Relaxed structures: Au8O3S

Biaxial strain was applied to Au8O3S in the (001) plane. Positive strain is tensile. Indices refer to the conventional cell of the ordered crystal (P-42m). The atoms and the rest of the lattice relaxed, so that the only stress is the imposed one.

Au8O3S (P-42m), -1.6% biaxial strain in the (001) plane, relaxed in PBEsol (Quantum ESPRESSO):
{"group": "P-42m", "cell": {"a": 4.704, "c": 10.073}, "sites": [["Au", "4n", 0.2409, 0.2409, 0.8604], ["Au", "4n", 0.2491, 0.2491, 0.3848], ["O", "1b", 0.5, 0.5, 0.5], ["O", "2g", 0, 0, 0.2693], ["S", "1d", 0.5, 0.5, 0]]}

Au8O3S (P-42m), -0.8% biaxial strain in the (001) plane, relaxed in PBEsol (Quantum ESPRESSO):
{"group": "P-42m", "cell": {"a": 4.742, "c": 9.928}, "sites": [["Au", "4n", 0.2412, 0.2412, 0.86], ["Au", "4n", 0.2491, 0.2491, 0.385], ["O", "1b", 0.5, 0.5, 0.5], ["O", "2g", 0, 0, 0.2696], ["S", "1d", 0.5, 0.5, 0]]}

Au8O3S (P-42m), +0.8% biaxial strain in the (001) plane, relaxed in PBEsol (Quantum ESPRESSO):
{"group": "P-42m", "cell": {"a": 4.819, "c": 9.64}, "sites": [["Au", "4n", 0.2416, 0.2416, 0.8593], ["Au", "4n", 0.2491, 0.2491, 0.3854], ["O", "1b", 0.5, 0.5, 0.5], ["O", "2g", 0, 0, 0.2701], ["S", "1d", 0.5, 0.5, 0]]}

Au8O3S (P-42m), +1.6% biaxial strain in the (001) plane, relaxed in PBEsol (Quantum ESPRESSO):
{"group": "P-42m", "cell": {"a": 4.857, "c": 9.496}, "sites": [["Au", "4n", 0.2418, 0.2418, 0.859], ["Au", "4n", 0.2491, 0.2491, 0.3855], ["O", "1b", 0.5, 0.5, 0.5], ["O", "2g", 0, 0, 0.2703], ["S", "1d", 0.5, 0.5, 0]]}

Au8O3S (P-42m), +1.6% biaxial strain in the (001) plane, other dimensions held, relaxed in PBEsol (Quantum ESPRESSO):
{"group": "P-42m", "cell": {"a": 4.857, "c": 9.784}, "sites": [["Au", "4n", 0.2419, 0.2419, 0.8593], ["Au", "4n", 0.2487, 0.2487, 0.3856], ["O", "1b", 0.5, 0.5, 0.5], ["O", "2g", 0, 0, 0.2698], ["S", "1d", 0.5, 0.5, 0]]}
